Relaxed structures: TiMoN2

In TiMoN2, one N atom in 18 was replaced by C or O. All runs used one cell of 36 atoms, in which the atoms and the lattice relaxed.

C substituting for N in TiMoN2 (P-6m2), 1 in 18, relaxed in LDA (VASP):
{"group": "R3m", "cell": {"a": 8.486, "c": 16.493}, "sites": [["C", "3a", 0, 0, 0.0252], ["Mo", "9b", 0.1109, 0.5555, 0.6111], ["Mo", "9b", 0.111, 0.2219, 0.6112], ["Mo", "9b", 0.1111, 0.5555, 0.9444], ["N", "3a", 0, 0, 0.1966], ["N", "3a", 0, 0, 0.3596], ["N", "3a", 0, 0, 0.5293], ["N", "3a", 0, 0, 0.693], ["N", "3a", 0, 0, 0.8627], ["N", "18c", 0, 0.3338, 0.0262], ["N", "18c", 0.0004, 0.3328, 0.5293], ["Ti", "9b", 0.1101, 0.5551, 0.778], ["Ti", "9b", 0.111, 0.2221, 0.7777], ["Ti", "9b", 0.1111, 0.2222, 0.4445]]}

O substituting for N in TiMoN2 (P-6m2), 1 in 18, relaxed in LDA (VASP):
{"group": "R3m", "cell": {"a": 8.477, "c": 16.481}, "sites": [["Mo", "9b", 0.1092, 0.5546, 0.6103], ["Mo", "9b", 0.11, 0.555, 0.2775], ["Mo", "9b", 0.111, 0.5555, 0.9444], ["N", "3a", 0, 0, 0.1951], ["N", "3a", 0, 0, 0.36], ["N", "3a", 0, 0, 0.529], ["N", "3a", 0, 0, 0.6931], ["N", "3a", 0, 0, 0.8624], ["N", "18c", 0.0001, 0.3328, 0.1952], ["N", "18c", 0.0005, 0.3344, 0.6934], ["O", "3a", 0, 0, 0.032], ["Ti", "9b", 0.1097, 0.5549, 0.7784], ["Ti", "9b", 0.111, 0.2221, 0.4442], ["Ti", "9b", 0.1111, 0.2222, 0.7775]]}
